Relaxed structures: NbSiAs

Biaxial strain was applied to NbSiAs in the (110) plane. Positive strain is tensile. The atoms and the rest of the lattice relaxed, so that the only stress is the imposed one.

NbSiAs (P4/nmm), relaxed in LDA (VASP):
{"group": "P4/nmm", "origin": 2, "cell": {"a": 3.461, "c": 7.836}, "sites": [["As", "2c", 0.25, 0.25, 0.3883], ["Nb", "2c", 0.25, 0.25, 0.7453], ["Si", "2a", 0.25, 0.75, 0]]}

NbSiAs (P4/nmm), relaxed in SG4 (VASP):
{"group": "P4/nmm", "origin": 2, "cell": {"a": 3.466, "c": 7.865}, "sites": [["As", "2c", 0.25, 0.25, 0.3895], ["Nb", "2c", 0.25, 0.25, 0.7454], ["Si", "2a", 0.25, 0.75, 0]]}

NbSiAs (P4/nmm), relaxed in r2SCAN+rVV10 (VASP):
{"group": "P4/nmm", "origin": 2, "cell": {"a": 3.495, "c": 7.903}, "sites": [["As", "2c", 0.25, 0.25, 0.3869], ["Nb", "2c", 0.25, 0.25, 0.7457], ["Si", "2a", 0.25, 0.75, 0]]}

NbSiAs (P4/nmm), relaxed in HSE06 (our DFT code):
{"group": "P4/nmm", "origin": 2, "cell": {"a": 3.488, "c": 7.851}, "sites": [["As", "2c", 0.25, 0.25, 0.3888], ["Nb", "2c", 0.25, 0.25, 0.7447], ["Si", "2a", 0.25, 0.75, 0]]}

NbSiAs (P4/nmm), relaxed in HSE03 (our DFT code):
{"group": "P4/nmm", "origin": 2, "cell": {"a": 3.49, "c": 7.863}, "sites": [["As", "2c", 0.25, 0.25, 0.3885], ["Nb", "2c", 0.25, 0.25, 0.7449], ["Si", "2a", 0.25, 0.75, 0]]}

NbSiAs (P4/nmm), -1% biaxial strain in the (110) plane, relaxed in r2SCAN (our DFT code):
{"group": "Cmme", "cell": {"a": 4.904, "b": 4.973, "c": 7.843}, "sites": [["As", "4g", 0, 0.25, 0.613], ["Nb", "4g", 0, 0.25, 0.2548], ["Si", "4a", 0.25, 0, 0]]}

NbSiAs (P4/nmm), -1% biaxial strain in the (110) plane, relaxed in PBEsol (our DFT code):
{"group": "Cmme", "cell": {"a": 4.866, "b": 4.934, "c": 7.795}, "sites": [["As", "4g", 0, 0.25, 0.6113], ["Nb", "4g", 0, 0.25, 0.255], ["Si", "4a", 0.25, 0, 0]]}

NbSiAs (P4/nmm), -1% biaxial strain in the (110) plane, relaxed in SG4 (VASP):
{"group": "Cmme", "cell": {"a": 4.854, "b": 4.921, "c": 7.784}, "sites": [["As", "4g", 0, 0.25, 0.6105], ["Nb", "4g", 0, 0.25, 0.2551], ["Si", "4a", 0.25, 0, 0]]}

NbSiAs (P4/nmm), -1% biaxial strain in the (110) plane, relaxed in r2SCAN+rVV10 (VASP):
{"group": "Cmme", "cell": {"a": 4.893, "b": 4.961, "c": 7.824}, "sites": [["As", "4g", 0, 0.25, 0.6128], ["Nb", "4g", 0, 0.25, 0.2549], ["Si", "4a", 0.25, 0, 0]]}

NbSiAs (P4/nmm), -1% biaxial strain in the (110) plane, relaxed in HSE06 (our DFT code):
{"group": "Cmme", "cell": {"a": 4.883, "b": 4.951, "c": 7.773}, "sites": [["As", "4g", 0, 0.25, 0.611], ["Nb", "4g", 0, 0.25, 0.2557], ["Si", "4a", 0.25, 0, 0]]}

NbSiAs (P4/nmm), -1% biaxial strain in the (110) plane, relaxed in HSE03 (our DFT code):
{"group": "Cmme", "cell": {"a": 4.887, "b": 4.954, "c": 7.784}, "sites": [["As", "4g", 0, 0.25, 0.6113], ["Nb", "4g", 0, 0.25, 0.2556], ["Si", "4a", 0.25, 0, 0]]}

NbSiAs (P4/nmm), -2% biaxial strain in the (110) plane, relaxed in r2SCAN (our DFT code):
{"group": "Cmme", "cell": {"a": 4.855, "b": 4.994, "c": 7.764}, "sites": [["As", "4g", 0, 0.25, 0.6127], ["Nb", "4g", 0, 0.25, 0.2553], ["Si", "4a", 0.25, 0, 0]]}

NbSiAs (P4/nmm), -2% biaxial strain in the (110) plane, relaxed in PBEsol (our DFT code):
{"group": "Cmme", "cell": {"a": 4.817, "b": 4.954, "c": 7.716}, "sites": [["As", "4g", 0, 0.25, 0.6112], ["Nb", "4g", 0, 0.25, 0.2554], ["Si", "4a", 0.25, 0, 0]]}

NbSiAs (P4/nmm), -2% biaxial strain in the (110) plane, relaxed in SG4 (VASP):
{"group": "Cmme", "cell": {"a": 4.805, "b": 4.941, "c": 7.705}, "sites": [["As", "4g", 0, 0.25, 0.6105], ["Nb", "4g", 0, 0.25, 0.2555], ["Si", "4a", 0.25, 0, 0]]}

NbSiAs (P4/nmm), -2% biaxial strain in the (110) plane, relaxed in r2SCAN+rVV10 (VASP):
{"group": "Cmme", "cell": {"a": 4.844, "b": 4.982, "c": 7.745}, "sites": [["As", "4g", 0, 0.25, 0.6125], ["Nb", "4g", 0, 0.25, 0.2553], ["Si", "4a", 0.25, 0, 0]]}

NbSiAs (P4/nmm), -2% biaxial strain in the (110) plane, relaxed in HSE06 (our DFT code):
{"group": "Cmme", "cell": {"a": 4.834, "b": 4.97, "c": 7.694}, "sites": [["As", "4g", 0, 0.25, 0.6111], ["Nb", "4g", 0, 0.25, 0.256], ["Si", "4a", 0.25, 0, 0]]}

NbSiAs (P4/nmm), -2% biaxial strain in the (110) plane, relaxed in HSE03 (our DFT code):
{"group": "Cmme", "cell": {"a": 4.837, "b": 4.974, "c": 7.706}, "sites": [["As", "4g", 0, 0.25, 0.6112], ["Nb", "4g", 0, 0.25, 0.2559], ["Si", "4a", 0.25, 0, 0]]}

NbSiAs (P4/nmm), -3% biaxial strain in the (110) plane, relaxed in r2SCAN (our DFT code):
{"group": "Cmme", "cell": {"a": 4.805, "b": 5.016, "c": 7.684}, "sites": [["As", "4g", 0, 0.25, 0.6124], ["Nb", "4g", 0, 0.25, 0.2557], ["Si", "4a", 0.25, 0, 0]]}

NbSiAs (P4/nmm), -3% biaxial strain in the (110) plane, relaxed in PBEsol (our DFT code):
{"group": "Cmme", "cell": {"a": 4.767, "b": 4.975, "c": 7.638}, "sites": [["As", "4g", 0, 0.25, 0.6112], ["Nb", "4g", 0, 0.25, 0.2558], ["Si", "4a", 0.25, 0, 0]]}

NbSiAs (P4/nmm), -3% biaxial strain in the (110) plane, relaxed in LDA (VASP):
{"group": "Cmme", "cell": {"a": 4.749, "b": 4.957, "c": 7.598}, "sites": [["As", "4g", 0, 0.25, 0.6115], ["Nb", "4g", 0, 0.25, 0.2559], ["Si", "4a", 0.25, 0, 0]]}

NbSiAs (P4/nmm), -3% biaxial strain in the (110) plane, relaxed in SG4 (VASP):
{"group": "Cmme", "cell": {"a": 4.756, "b": 4.962, "c": 7.627}, "sites": [["As", "4g", 0, 0.25, 0.6106], ["Nb", "4g", 0, 0.25, 0.2558], ["Si", "4a", 0.25, 0, 0]]}

NbSiAs (P4/nmm), -3% biaxial strain in the (110) plane, relaxed in r2SCAN+rVV10 (VASP):
{"group": "Cmme", "cell": {"a": 4.794, "b": 5.004, "c": 7.666}, "sites": [["As", "4g", 0, 0.25, 0.6122], ["Nb", "4g", 0, 0.25, 0.2558], ["Si", "4a", 0.25, 0, 0]]}

NbSiAs (P4/nmm), -3% biaxial strain in the (110) plane, relaxed in HSE06 (our DFT code):
{"group": "Cmme", "cell": {"a": 4.784, "b": 4.99, "c": 7.616}, "sites": [["As", "4g", 0, 0.25, 0.6112], ["Nb", "4g", 0, 0.25, 0.2563], ["Si", "4a", 0.25, 0, 0]]}

NbSiAs (P4/nmm), -3% biaxial strain in the (110) plane, relaxed in HSE03 (our DFT code):
{"group": "Cmme", "cell": {"a": 4.788, "b": 4.994, "c": 7.627}, "sites": [["As", "4g", 0, 0.25, 0.6114], ["Nb", "4g", 0, 0.25, 0.2562], ["Si", "4a", 0.25, 0, 0]]}

NbSiAs (P4/nmm), -3% biaxial strain in the (110) plane, other dimensions held, relaxed in r2SCAN (our DFT code):
{"group": "Cmme", "cell": {"a": 4.805, "b": 4.954, "c": 7.684}, "sites": [["As", "4g", 0, 0.25, 0.612], ["Nb", "4g", 0, 0.25, 0.2556], ["Si", "4a", 0.25, 0, 0]]}

NbSiAs (P4/nmm), -3% biaxial strain in the (110) plane, other dimensions held, relaxed in PBEsol (our DFT code):
{"group": "Cmme", "cell": {"a": 4.767, "b": 4.915, "c": 7.638}, "sites": [["As", "4g", 0, 0.25, 0.6107], ["Nb", "4g", 0, 0.25, 0.2558], ["Si", "4a", 0.25, 0, 0]]}

NbSiAs (P4/nmm), -3% biaxial strain in the (110) plane, other dimensions held, relaxed in SG4 (VASP):
{"group": "Cmme", "cell": {"a": 4.756, "b": 4.903, "c": 7.627}, "sites": [["As", "4g", 0, 0.25, 0.6101], ["Nb", "4g", 0, 0.25, 0.2557], ["Si", "4a", 0.25, 0, 0]]}

NbSiAs (P4/nmm), -3% biaxial strain in the (110) plane, other dimensions held, relaxed in r2SCAN+rVV10 (VASP):
{"group": "Cmme", "cell": {"a": 4.794, "b": 4.943, "c": 7.666}, "sites": [["As", "4g", 0, 0.25, 0.6118], ["Nb", "4g", 0, 0.25, 0.2557], ["Si", "4a", 0.25, 0, 0]]}

NbSiAs (P4/nmm), -3% biaxial strain in the (110) plane, other dimensions held, relaxed in HSE06 (our DFT code):
{"group": "Cmme", "cell": {"a": 4.784, "b": 4.932, "c": 7.616}, "sites": [["As", "4g", 0, 0.25, 0.6108], ["Nb", "4g", 0, 0.25, 0.2563], ["Si", "4a", 0.25, 0, 0]]}

NbSiAs (P4/nmm), -3% biaxial strain in the (110) plane, other dimensions held, relaxed in HSE03 (our DFT code):
{"group": "Cmme", "cell": {"a": 4.788, "b": 4.936, "c": 7.627}, "sites": [["As", "4g", 0, 0.25, 0.6109], ["Nb", "4g", 0, 0.25, 0.2562], ["Si", "4a", 0.25, 0, 0]]}
